In2Al2PSb3 (Cmm2)

In2Al2PSb3 was modelled from In2Al2PAs3 (Cmm2; itself made from InAs by substitution) by replacing As by Sb.

Method
The geometry is from HSE06 (VASP, 450 eV cutoff) under symmetry constraints. Single-point runs followed with evGW0@PBEsol (VASP). Values from r2SCAN (VASP) follow a separate relaxation.

Computing times, on virtual CPUs of a shared Intel Xeon server
Method | k-points | One run
HSE06 (VASP) | 2×2×2 | not given
r2SCAN (VASP) | 4×4×4 | not given
rSCAN (GPAW) | 4×4×4 | 2.7 min on 8 CPUs
TASK (GPAW) | 4×4×4 | 3.8 min on 2 CPUs
HSE12 (VASP) | 3×3×3 | not given
evGW0@PBEsol (VASP) | 2×2×2 | not given
One run is the wall time to compute the 8-atom cell from scratch, at fixed geometry with those k-points, plus any analysis of its bands, orbitals and charges, which differs between methods. Semilocal runs correct the energies, forces and stresses of HSE06 (VASP) and HSE12 (VASP) for a coarse k-mesh, and a single run's time leaves them out.

The evGW0@PBEsol gap is rough, as its basis and k-mesh aren't fully converged. Spin-orbit coupling is left out of the properties listed below, though the crystal holds Sb. The formation energy's elemental references include orthorhombic P. The HSE06 k-mesh is coarse, which can put its gap about 0.1 eV off.

Properties
Property | Method and value
Band gap (eV) | HSE06 gives 0.92, evGW0@PBEsol gives 0.73, r2SCAN gives 0.58
Formation energy (eV/atom) | HSE06 gives −0.272, r2SCAN gives −0.273
Volume per atom (Å³) | HSE06 gives 29.49, r2SCAN gives 29.65
Bulk modulus (GPa) | HSE06 gives 56, r2SCAN gives 55

In HSE06 the gap is indirect; the valence edge is mainly Sb p. Local-orbital PBEsol in the program PySCF disagrees on the band gap, giving 0.19 eV. PBEsol in the program VASP disagrees on the band gap, giving 0.26 eV.

Stability
At 0 K, PBEsol in the program VASP finds no imaginary vibration at the zone centre.

Structure
The crystal is orthorhombic (Cmm2). Its primitive cell in extended XYZ format, in Å:
8
Lattice="0.0307 -6.1738 0 6.1739 -0.0123 0 0 0 6.1895" pbc="T T T"
Al 1.462 -4.738 1.464
Al 4.742 -1.448 1.464
P 0 0 0.097
Sb 3.102 -3.093 0.131
Sb 3.087 -0.006 2.979
Sb 0.015 -3.087 2.979
In 4.717 -4.703 4.728
In 1.487 -1.483 4.728